Monoclinic WTiTe4 from first principles

WTiTe4 was derived from WMoTe4 (Cm; itself made from MoS2 by substitution) by replacing Mo by Ti.

Structure relaxed by rev-vdW-DF2 in the program VASP. Also run on that structure: r2SCAN (VASP).

Computing times, on virtual CPUs of a shared server
Method | k-points | One run
rev-vdW-DF2 (VASP) | 10×6×10 | 2.5 min on 12 CPUs
r2SCAN (VASP) | 10×6×10 | 5.5 min on 8 CPUs
One run is the wall time to compute the 6-atom cell from scratch, at fixed geometry with those k-points, plus any analysis of its bands, orbitals and charges, which differs between methods.

The density of states is a broadened average over interpolated bands, and can be 20% or more from the value at the Fermi level itself.

The crystal is monoclinic (Cm). Its primitive cell in POSCAR format:
WTiTe4
1.0
3.608 0 0
0 -0.9472 -6.2656
-1.804 6.8715 0.0781
Ti Te W
1 4 1
Direct
0.0002 0.9842 0.0005
0.872 0.2913 0.7441
0.1291 0.3799 0.2582
0.3638 0.7844 0.7276
0.6358 0.882 0.2716
0.501 0.5122 0.0021

Property | Method and value
Formation energy (eV/atom) | rev-vdW-DF2 gives −0.286
Volume per atom (Å³) | rev-vdW-DF2 gives 25.85
Density of states at E_F (states/eV per atom) | rev-vdW-DF2 gives 0.65, r2SCAN gives 0.49

It has no band gap in rev-vdW-DF2, and the states at the Fermi level are mainly W d, Ti d and Te p.